Relaxed structures: Ga2SeS

In a sheet of Ga2SeS, a fraction x of the Ga atoms was replaced by Al. Every composition used one cell of 12 atoms with 6 of these sites, and the atoms and the in-plane lattice relaxed.

A sheet of Ga2SeS, relaxed in PBE+D3 (VASP):
12
Lattice="5.5695 4.877 0 -5.5695 4.877 0 0 0 15.9244" pbc="T T F"
Se -1.857 2.087 6.391
Se 1.857 2.087 6.391
Se 0 6.964 6.391
Ga 0 1.177 7.745
Ga -1.857 6.054 7.745
Ga 1.857 6.054 7.745
Ga -1.857 3.699 8.359
Ga 1.857 3.699 8.359
Ga 0 8.576 8.359
S 0 2.791 9.522
S -1.857 7.668 9.522
S 1.857 7.668 9.522

A sheet of AlGa5Se3S3, relaxed in PBEsol (GPAW):
12
Lattice="5.5184 4.8974 0 -5.5184 4.8974 0 0 0 16.119" pbc="T T F"
Se -1.849 2.092 6.502
Se 1.849 2.092 6.502
Se 0 6.956 6.508
Al 0 1.285 7.837
Ga -1.83 6.068 7.873
Ga 1.83 6.068 7.873
Ga -1.867 3.706 8.449
Ga 1.867 3.706 8.449
Ga 0 8.652 8.414
S 0 2.781 9.604
S -1.828 7.682 9.617
S 1.828 7.682 9.617

A sheet of AlGa5Se3S3, relaxed in PBE+D3 (VASP):
12
Lattice="5.5667 4.8765 0 -5.5667 4.8765 0 0 0 16.119" pbc="T T F"
Se -1.862 2.077 6.488
Se 1.862 2.077 6.488
Se 0 6.924 6.489
Al 0 1.287 7.824
Ga -1.843 6.043 7.861
Ga 1.843 6.043 7.861
Ga 0 8.629 8.429
Ga -1.883 3.689 8.472
Ga 1.883 3.689 8.472
S 0 2.761 9.615
S -1.843 7.65 9.623
S 1.843 7.65 9.623

A sheet of AlGaSeS, relaxed in PBEsol (GPAW):
12
Lattice="5.4849 4.9101 0 -5.4849 4.9101 0 0 0 16.1501" pbc="T T F"
Se -1.828 2.165 6.521
Se 1.828 2.165 6.521
Se 0 7.075 6.521
Ga 0 1.153 7.864
Ga -1.828 6.063 7.864
Ga 1.828 6.063 7.864
Al -1.828 3.642 8.464
Al 1.828 3.642 8.464
Al 0 8.552 8.464
S 0 2.86 9.63
S -1.828 7.77 9.63
S 1.828 7.77 9.63

A sheet of AlGaSeS, relaxed in PBE+D3 (VASP):
12
Lattice="5.5305 4.8824 0 -5.5305 4.8824 0 0 0 16.1501" pbc="T T F"
Se -1.843 2.158 6.508
Se 1.843 2.158 6.508
Se 0 7.04 6.508
Ga 0 1.138 7.851
Ga -1.843 6.02 7.851
Ga 1.843 6.02 7.851
Al -1.843 3.616 8.479
Al 1.843 3.616 8.479
Al 0 8.498 8.479
S 0 2.854 9.641
S -1.843 7.736 9.641
S 1.843 7.736 9.641

A sheet of AlGaSeS, relaxed in r2SCAN (VASP):
12
Lattice="5.5185 4.8914 0 -5.5185 4.8914 0 0 0 16.1501" pbc="T T F"
Se -1.84 2.147 6.539
Se 1.84 2.147 6.539
Se 0 7.039 6.539
Ga 0 1.144 7.857
Ga -1.84 6.036 7.857
Ga 1.84 6.036 7.857
Al -1.84 3.63 8.472
Al 1.84 3.63 8.472
Al 0 8.522 8.472
S 0 2.861 9.611
S -1.84 7.752 9.611
S 1.84 7.752 9.611

A sheet of Al5GaSe3S3, relaxed in PBEsol (GPAW):
12
Lattice="5.4858 4.9419 0 -5.4858 4.9419 0 0 0 16.1813" pbc="T T F"
Se -1.846 2.115 6.545
Se 1.846 2.115 6.545
Se 0 7.054 6.531
Al 0 1.281 7.858
Al -1.801 6.178 7.914
Al 1.801 6.178 7.914
Ga 0 8.739 8.43
Al -1.837 3.682 8.495
Al 1.837 3.682 8.495
S 0 2.77 9.632
S -1.826 7.754 9.635
S 1.826 7.754 9.635

A sheet of Al5GaSe3S3, relaxed in PBE+D3 (VASP):
12
Lattice="5.5334 4.9128 0 -5.5334 4.9128 0 0 0 16.1813" pbc="T T F"
Se -1.863 2.099 6.534
Se 1.863 2.099 6.534
Se 0 6.998 6.518
Al 0 1.282 7.848
Al -1.816 6.141 7.909
Al 1.816 6.141 7.909
Ga 0 8.696 8.441
Al -1.855 3.66 8.506
Al 1.855 3.66 8.506
S 0 2.756 9.638
S -1.844 7.71 9.642
S 1.844 7.71 9.642

A sheet of Al2SeS, relaxed in PBE+D3 (VASP):
12
Lattice="5.5174 4.9304 0 -5.5174 4.9304 0 0 0 16.1969" pbc="T T F"
Se -1.839 2.127 6.541
Se 1.839 2.127 6.541
Se 0 7.057 6.541
Al 0 1.238 7.897
Al -1.839 6.168 7.897
Al 1.839 6.168 7.897
Al -1.839 3.687 8.493
Al 1.839 3.687 8.493
Al 0 8.617 8.493
S 0 2.81 9.645
S -1.839 7.74 9.645
S 1.839 7.74 9.645
